Relaxed structures: HfMoGe

Biaxial strain was applied to HfMoGe in the (100) plane. Positive strain is tensile. The atoms and the rest of the lattice relaxed, so that the only stress is the imposed one.

HfMoGe (Pnma), +1.5% biaxial strain in the (100) plane, relaxed in r2SCAN:
{"group": "Pnma", "cell": {"a": 6.894, "b": 3.583, "c": 8.44}, "sites": [["Ge", "4c", 0.2473, 0.75, 0.639], ["Hf", "4c", 0.0495, 0.25, 0.8334], ["Mo", "4c", 0.1336, 0.25, 0.4392]]}

HfMoGe (Pnma), +1.5% biaxial strain in the (100) plane, relaxed in PBEsol:
{"group": "Pnma", "cell": {"a": 6.861, "b": 3.551, "c": 8.395}, "sites": [["Ge", "4c", 0.2475, 0.75, 0.6393], ["Hf", "4c", 0.0492, 0.25, 0.8333], ["Mo", "4c", 0.1328, 0.25, 0.4389]]}

HfMoGe (Pnma), +1.5% biaxial strain in the (100) plane, relaxed in HSE06:
{"group": "Pnma", "cell": {"a": 6.889, "b": 3.58, "c": 8.417}, "sites": [["Ge", "4c", 0.2465, 0.75, 0.6384], ["Hf", "4c", 0.0501, 0.25, 0.8337], ["Mo", "4c", 0.1333, 0.25, 0.4392]]}

HfMoGe (Pnma), +1.5% biaxial strain in the (100) plane, relaxed in HISS:
{"group": "Pnma", "cell": {"a": 6.861, "b": 3.575, "c": 8.386}, "sites": [["Ge", "4c", 0.2467, 0.75, 0.6382], ["Hf", "4c", 0.0505, 0.25, 0.8341], ["Mo", "4c", 0.1333, 0.25, 0.4396]]}

HfMoGe (Pnma), +3% biaxial strain in the (100) plane, relaxed in r2SCAN:
{"group": "Pnma", "cell": {"a": 6.815, "b": 3.636, "c": 8.565}, "sites": [["Ge", "4c", 0.2465, 0.75, 0.64], ["Hf", "4c", 0.0498, 0.25, 0.8341], ["Mo", "4c", 0.135, 0.25, 0.4407]]}

HfMoGe (Pnma), +3% biaxial strain in the (100) plane, relaxed in PBEsol:
{"group": "Pnma", "cell": {"a": 6.781, "b": 3.603, "c": 8.519}, "sites": [["Ge", "4c", 0.2467, 0.75, 0.6404], ["Hf", "4c", 0.0495, 0.25, 0.8338], ["Mo", "4c", 0.1341, 0.25, 0.4403]]}

HfMoGe (Pnma), +3% biaxial strain in the (100) plane, relaxed in HSE06:
{"group": "Pnma", "cell": {"a": 6.811, "b": 3.632, "c": 8.541}, "sites": [["Ge", "4c", 0.2455, 0.75, 0.6394], ["Hf", "4c", 0.0505, 0.25, 0.8346], ["Mo", "4c", 0.135, 0.25, 0.4407]]}

HfMoGe (Pnma), +3% biaxial strain in the (100) plane, relaxed in HISS:
{"group": "Pnma", "cell": {"a": 6.783, "b": 3.628, "c": 8.51}, "sites": [["Ge", "4c", 0.2457, 0.75, 0.6393], ["Hf", "4c", 0.0513, 0.25, 0.8355], ["Mo", "4c", 0.1352, 0.25, 0.4413]]}

HfMoGe (Pnma), +4.5% biaxial strain in the (100) plane, relaxed in r2SCAN:
{"group": "Pnma", "cell": {"a": 6.738, "b": 3.689, "c": 8.69}, "sites": [["Ge", "4c", 0.2459, 0.75, 0.6416], ["Hf", "4c", 0.0506, 0.25, 0.8357], ["Mo", "4c", 0.1361, 0.25, 0.4427]]}

HfMoGe (Pnma), +4.5% biaxial strain in the (100) plane, relaxed in PBEsol:
{"group": "Pnma", "cell": {"a": 6.703, "b": 3.656, "c": 8.643}, "sites": [["Ge", "4c", 0.2463, 0.75, 0.6419], ["Hf", "4c", 0.0502, 0.25, 0.8349], ["Mo", "4c", 0.135, 0.25, 0.4423]]}

HfMoGe (Pnma), +4.5% biaxial strain in the (100) plane, relaxed in HSE06:
{"group": "Pnma", "cell": {"a": 6.733, "b": 3.685, "c": 8.666}, "sites": [["Ge", "4c", 0.2445, 0.75, 0.6411], ["Hf", "4c", 0.0513, 0.25, 0.8366], ["Mo", "4c", 0.1365, 0.25, 0.4429]]}

HfMoGe (Pnma), +4.5% biaxial strain in the (100) plane, relaxed in HISS:
{"group": "Pnma", "cell": {"a": 6.708, "b": 3.681, "c": 8.634}, "sites": [["Ge", "4c", 0.2449, 0.75, 0.6409], ["Hf", "4c", 0.0521, 0.25, 0.8374], ["Mo", "4c", 0.1365, 0.25, 0.4434]]}

HfMoGe (Pnma), +4.5% biaxial strain in the (100) plane, other dimensions held, relaxed in r2SCAN:
{"group": "Pnma", "cell": {"a": 6.979, "b": 3.689, "c": 8.69}, "sites": [["Ge", "4c", 0.2459, 0.75, 0.6394], ["Hf", "4c", 0.0507, 0.25, 0.834], ["Mo", "4c", 0.1342, 0.25, 0.4407]]}

HfMoGe (Pnma), +4.5% biaxial strain in the (100) plane, other dimensions held, relaxed in PBEsol:
{"group": "Pnma", "cell": {"a": 6.946, "b": 3.656, "c": 8.643}, "sites": [["Ge", "4c", 0.2461, 0.75, 0.6398], ["Hf", "4c", 0.0501, 0.25, 0.8335], ["Mo", "4c", 0.1331, 0.25, 0.4404]]}

HfMoGe (Pnma), +4.5% biaxial strain in the (100) plane, other dimensions held, relaxed in HSE06:
{"group": "Pnma", "cell": {"a": 6.974, "b": 3.685, "c": 8.666}, "sites": [["Ge", "4c", 0.2448, 0.75, 0.6386], ["Hf", "4c", 0.0516, 0.25, 0.8346], ["Mo", "4c", 0.1342, 0.25, 0.4407]]}

HfMoGe (Pnma), +4.5% biaxial strain in the (100) plane, other dimensions held, relaxed in HISS:
{"group": "Pnma", "cell": {"a": 6.945, "b": 3.681, "c": 8.634}, "sites": [["Ge", "4c", 0.2451, 0.75, 0.6384], ["Hf", "4c", 0.0526, 0.25, 0.8358], ["Mo", "4c", 0.1347, 0.25, 0.4413]]}
